Relaxed structures: Pd2Ni2Zn3

Films of Pd2Ni2Zn3 were cut with (001), (100) or (110) faces. Each has the bulk's composition, and bare surfaces. Indices refer to the conventional cell of the ordered crystal (C2/m). On the hexagonal axes of the simpler crystal in which Ni and Zn aren't told apart, (001) is of the type {0001}. The in-plane lattice was held at the bulk's, and all atoms relaxed.

The (001) surface of Pd2Ni2Zn3 (R-3m), 12.0 Å film, relaxed in PBEsol:
14
Lattice="4.1251 -0.0004 0 -2.0572 3.5755 0 0 0 24.0063" pbc="T T F"
Ni 2.057 1.196 6.752
Zn -0.004 2.388 7.065
Pd 4.117 0.004 8.01
Zn 2.055 1.197 9.072
Pd -0.006 2.389 9.889
Zn 4.114 0.006 10.778
Ni 2.051 1.199 11.522
Ni -0.014 2.394 12.484
Zn 4.106 0.011 13.228
Pd 2.044 1.203 14.118
Zn -0.018 2.396 14.934
Pd 4.103 0.012 15.996
Zn 2.042 1.205 16.942
Ni -0.02 2.397 17.254

The (100) surface of Pd2Ni2Zn3 (R-3m), 10.0 Å film, relaxed in PBEsol:
21
Lattice="4.13 0 0 0 6.4624 0 0 0 22.5057" pbc="T T F"
Pd 0 4.514 6.605
Ni 2.065 2.814 7.229
Zn 0 0.685 7.361
Zn 2.065 5.293 7.758
Zn 0 2.888 8.472
Ni 2.065 1.032 8.865
Pd 0 5.519 9.31
Pd 2.065 3.484 9.812
Ni 0 1.456 10.397
Zn 2.065 5.915 10.796
Zn 0 3.82 11.253
Zn 2.065 1.725 11.71
Ni 0 6.184 12.109
Pd 2.065 4.155 12.694
Pd 0 2.121 13.196
Ni 2.065 0.145 13.641
Zn 0 4.752 14.034
Zn 2.065 2.347 14.748
Zn 0 0.493 15.145
Ni 2.065 4.826 15.276
Pd 0 3.126 15.901

The (110) surface of Pd2Ni2Zn3 (R-3m), 10.5 Å film, relaxed in PBEsol:
21
Lattice="4.1251 -0.0006 0 -2.0552 6.1226 0 0 0 23.0493" pbc="T T F"
Zn 2.078 2.624 6.593
Pd 0.012 0.879 7.04
Zn 0.018 5.663 7.74
Ni 0.016 3.231 7.785
Ni 2.075 1.844 8.765
Pd 2.079 4.444 8.753
Zn 0.012 0.823 9.521
Zn 0.017 3.229 10.146
Pd 0.019 5.789 10.407
Ni 2.079 2.249 11.139
Zn 2.082 4.723 11.525
Ni 0.014 1.076 11.91
Pd 0.019 3.659 12.642
Zn 2.076 0.095 12.903
Zn 2.081 2.502 13.528
Ni 0.018 1.481 14.284
Pd 2.084 5.002 14.296
Ni 2.077 0.094 15.264
Zn 0.02 3.784 15.309
Pd 2.081 2.445 16.009
Zn 0.015 0.7 16.456
